Relaxed structures: La2Cu9Mn3As7

In La2Cu9Mn3As7, one La atom in 4 (18-fold site) was replaced by Ba or Gd. All runs used one cell of 42 atoms, in which the atoms and the lattice relaxed.

La2Cu9Mn3As7 (P-6), spin-polarized, not the ground state, relaxed in PBEsol:
{"group": "P-6", "cell": {"a": 9.716, "c": 3.989}, "sites": [["As", "1f", "2/3", "1/3", 0.5], ["As", "3j", 0.079, 0.4417, 0], ["As", "3k", 0.2544, 0.2197, 0.5], ["Cu", "3j", 0.0824, 0.6992, 0], ["Cu", "3k", 0.034, 0.2794, 0.5], ["Cu", "3k", 0.5114, 0.4597, 0.5], ["La", "1a", 0, 0, 0], ["La", "1d", "1/3", "2/3", 0.5], ["Mn", "3j", 0.454, 0.214, 0]]}

Ba substituting for La (18-fold site) in La2Cu9Mn3As7 (P-6), 1 in 4, spin-polarized, not the ground state, relaxed in PBEsol:
{"group": "P-6", "cell": {"a": 9.739, "c": 8.036}, "sites": [["As", "1c", "1/3", "2/3", 0], ["As", "1d", "1/3", "2/3", 0.5], ["As", "3j", 0.4472, 0.0797, 0], ["As", "3k", 0.4376, 0.0837, 0.5], ["As", "6l", 0.0288, 0.7692, 0.2475], ["Ba", "1b", 0, 0, 0.5], ["Cu", "3j", 0.1793, 0.3851, 0], ["Cu", "3j", 0.3898, 0.3005, 0], ["Cu", "3k", 0.1792, 0.3874, 0.5], ["Cu", "3k", 0.3955, 0.3165, 0.5], ["Cu", "6l", 0.2812, 0.0305, 0.2447], ["La", "1a", 0, 0, 0], ["La", "2i", "2/3", "1/3", 0.2508], ["Mn", "6l", 0.1202, 0.5689, 0.2481]]}

Gd substituting for La (18-fold site) in La2Cu9Mn3As7 (P-6), 1 in 4, spin-polarized, not the ground state, relaxed in PBEsol:
{"group": "P-6", "cell": {"a": 9.7, "c": 7.922}, "sites": [["As", "1c", "1/3", "2/3", 0], ["As", "1d", "1/3", "2/3", 0.5], ["As", "3j", 0.4465, 0.0785, 0], ["As", "3k", 0.4559, 0.074, 0.5], ["As", "6l", 0.0315, 0.7795, 0.2519], ["Cu", "3j", 0.1768, 0.3851, 0], ["Cu", "3j", 0.3856, 0.2996, 0], ["Cu", "3k", 0.1775, 0.3837, 0.5], ["Cu", "3k", 0.3801, 0.2826, 0.5], ["Cu", "6l", 0.2852, 0.0362, 0.2556], ["Gd", "1b", 0, 0, 0.5], ["La", "1a", 0, 0, 0], ["La", "2i", "2/3", "1/3", 0.2496], ["Mn", "6l", 0.1209, 0.5755, 0.2512]]}
